Relaxed structures: C6H6S6

In C6H6S6, every S atom was replaced by O, Se or Te. Each began in the structure of C6H6S6, and the atoms and the lattice relaxed within its symmetry.

C6H6S6 (P21/c), relaxed in r2SCAN+D3(BJ):
{"group": "P2_1/c", "cell": {"a": 8.032, "b": 6.023, "c": 10.151, "beta": 103.6}, "sites": [["C", "4e", 0.0692, 0.06, 0.473], ["C", "4e", 0.3917, 0.725, 0.5677], ["C", "4e", 0.3989, 0.574, 0.1252], ["H", "4e", 0.0189, 0.2179, 0.4269], ["H", "4e", 0.4824, 0.0246, 0.3053], ["H", "4e", 0.497, 0.1176, 0.9067], ["S", "4e", 0.1358, 0.5912, 0.8385], ["S", "4e", 0.2211, 0.6226, 0.4427], ["S", "4e", 0.2535, 0.1419, 0.6061]]}

C6H6Se6 (P21/c), relaxed in r2SCAN+D3(BJ):
{"group": "P2_1/c", "cell": {"a": 8.594, "b": 6.275, "c": 10.497, "beta": 104.86}, "sites": [["C", "4e", 0.0677, 0.0505, 0.4768], ["C", "4e", 0.4116, 0.7189, 0.5774], ["C", "4e", 0.418, 0.5847, 0.1267], ["H", "4e", 0.0317, 0.2068, 0.4333], ["H", "4e", 0.4664, 0.0185, 0.3211], ["H", "4e", 0.4785, 0.1271, 0.9107], ["Se", "4e", 0.1286, 0.6115, 0.8374], ["Se", "4e", 0.2237, 0.5901, 0.4704], ["Se", "4e", 0.2563, 0.1179, 0.6265]]}

C6H6Se6 (P21/c), relaxed in rVV10:
{"group": "P2_1/c", "cell": {"a": 8.696, "b": 6.252, "c": 10.497, "beta": 104.81}, "sites": [["C", "4e", 0.0674, 0.0504, 0.4771], ["C", "4e", 0.4164, 0.7199, 0.5796], ["C", "4e", 0.4214, 0.5811, 0.128], ["H", "4e", 0.0335, 0.2089, 0.4336], ["H", "4e", 0.4642, 0.0095, 0.3227], ["H", "4e", 0.4734, 0.1304, 0.9115], ["Se", "4e", 0.129, 0.6151, 0.8357], ["Se", "4e", 0.2279, 0.5815, 0.4765], ["Se", "4e", 0.2548, 0.1166, 0.6326]]}

C6H6Te6 (P21/c), relaxed in rVV10:
{"group": "P2_1/c", "cell": {"a": 9.29, "b": 6.665, "c": 11.283, "beta": 105.15}, "sites": [["C", "4e", 0.0669, 0.0408, 0.4827], ["C", "4e", 0.4269, 0.7024, 0.5856], ["C", "4e", 0.4334, 0.6084, 0.1266], ["H", "4e", 0.0481, 0.194, 0.4458], ["H", "4e", 0.4585, 0.0336, 0.3397], ["H", "4e", 0.4707, 0.1217, 0.9153], ["Te", "4e", 0.1269, 0.6319, 0.8343], ["Te", "4e", 0.2251, 0.5481, 0.4991], ["Te", "4e", 0.2562, 0.0775, 0.6519]]}

C6H6Se6 (P21/c), held on the lattice of C6H6S6, relaxed in r2SCAN+D3(BJ):
{"group": "P2_1/c", "cell": {"a": 8.033, "b": 6.03, "c": 10.125, "beta": 103.28}, "sites": [["C", "4e", 0.0624, 0.0682, 0.4719], ["C", "4e", 0.4008, 0.7185, 0.5745], ["C", "4e", 0.4123, 0.5794, 0.1286], ["H", "4e", 0.0059, 0.2255, 0.4312], ["H", "4e", 0.4685, 0.0318, 0.3028], ["H", "4e", 0.49, 0.1085, 0.8971], ["Se", "4e", 0.1354, 0.5737, 0.8195], ["Se", "4e", 0.2231, 0.5965, 0.438], ["Se", "4e", 0.2619, 0.1617, 0.6114]]}

C6H6Se6 (P21/c), held on the lattice of C6H6S6, relaxed in rVV10:
{"group": "P2_1/c", "cell": {"a": 8.091, "b": 6.02, "c": 10.112, "beta": 103.09}, "sites": [["C", "4e", 0.0608, 0.0704, 0.4715], ["C", "4e", 0.4027, 0.7195, 0.5749], ["C", "4e", 0.4144, 0.5764, 0.1286], ["H", "4e", 0.0034, 0.229, 0.4319], ["H", "4e", 0.4664, 0.0266, 0.3034], ["H", "4e", 0.488, 0.109, 0.8968], ["Se", "4e", 0.135, 0.5688, 0.8152], ["Se", "4e", 0.2251, 0.5922, 0.437], ["Se", "4e", 0.2615, 0.1672, 0.613]]}
